Crystal record: Sc6AlInN8 (P2)

This crystal was derived from Sc3InN4 (P2/c; itself made from ScN by substitution) by replacing 50% of the In by Al in an ordered pattern.

How was it computed?
Structure relaxed by r2SCAN in the program VASP. Also run on that structure: the hybrid HSE06 (VASP). Relaxed separately: PBEsol (VASP).

Computing times, on virtual CPUs of a shared Intel Xeon server
Method | k-points | One run
r2SCAN (VASP) | 5×4×5 | 4.1 min on 4 CPUs
PBEsol (VASP) | 5×4×5 | 3.3 min on 2 CPUs
TPSS (VASP) | 5×4×5 | 7.2 min on 2 CPUs
HSE06 (VASP) | 3×3×3 | 7.3 min on 16 CPUs
One run is the wall time to compute the 16-atom cell from scratch, at fixed geometry with those k-points, plus any analysis of its bands, orbitals and charges, which differs between methods.

Where are the atoms?
Monoclinic, P2 (No. 3), with a = 5.472 Å, b = 6.349 Å, c = 5.496 Å, β = 109.3°
N 2e (0.257, 0.382, 0.254), 2e (0.244, 0.871, 0.264), 2e (0.244, 0.631, 0.747), 2e (1/4, 0.117, 0.738)
Sc 1b (0, 0.374, 1/2), 1d (1/2, 0.122, 1/2), 1c (1/2, 0.875, 0), 1d (1/2, 0.627, 1/2), 1a (0, 0.629, 0), 1c (1/2, 0.377, 0)
Al 1b (0, 0.869, 1/2)
In 1a (0, 0.124, 0)

What does the calculation predict?
Method | Band gap (eV) | Formation energy (eV/atom) | Volume per atom (Å³) | Harmonic-mean hole mass (m_e)
r2SCAN | 1.14 | −1.769 | 11.26 | 0.51
HSE06 | 1.83 | n/a | n/a | n/a
PBEsol | 0.65 | −1.654 | 11.05 | 0.45

In r2SCAN the gap is direct; the valence edge is mainly N p; the conduction edge is mainly Sc d. r2SCAN in the program GPAW has no result, as it didn't converge within the allowed steps.

What is known of its stability?
At 0 K, the machine-learned potential PET-OMAD-S finds no imaginary vibration in a supercell of 64 atoms. Its r2SCAN energy of mixing from Sc3InN4 and Sc3AlN4 in the P2/c structure is +15 meV/atom.